Relaxed structures: Cr2S3

In Cr2S3, every Cr atom was replaced by Al, In or Bi. Each began in the structure of Cr2S3, and the atoms and the lattice relaxed within its symmetry.

Al2S3 (R-3), relaxed in LDA:
{"group": "R-3", "cell": {"a": 5.935, "c": 16.774}, "sites": [["Al", "3a", 0, 0, 0], ["Al", "3b", 0, 0, 0.5], ["Al", "6c", 0, 0, 0.3205], ["S", "18f", 0.0097, 0.6553, 0.2541]]}

In2S3 (R-3), relaxed in LDA:
{"group": "R-3", "cell": {"a": 6.47, "c": 18.348}, "sites": [["In", "3a", 0, 0, 0], ["In", "3b", 0, 0, 0.5], ["In", "6c", 0, 0, 0.3156], ["S", "18f", 0.0129, 0.6515, 0.2553]]}

Bi2S3 (R-3), relaxed in LDA:
{"group": "R-3", "cell": {"a": 6.943, "c": 19.946}, "sites": [["Bi", "3a", 0, 0, 0], ["Bi", "3b", 0, 0, 0.5], ["Bi", "6c", 0, 0, 0.3185], ["S", "18f", 0.0186, 0.6439, 0.2565]]}

Al2S3 (R-3), held on the lattice of Cr2S3, relaxed in LDA:
{"group": "R-3", "cell": {"a": 5.673, "c": 15.96}, "sites": [["Al", "3a", 0, 0, 0], ["Al", "3b", 0, 0, 0.5], ["Al", "6c", 0, 0, 0.3237], ["S", "18f", 0.0011, 0.3424, 0.7507]]}
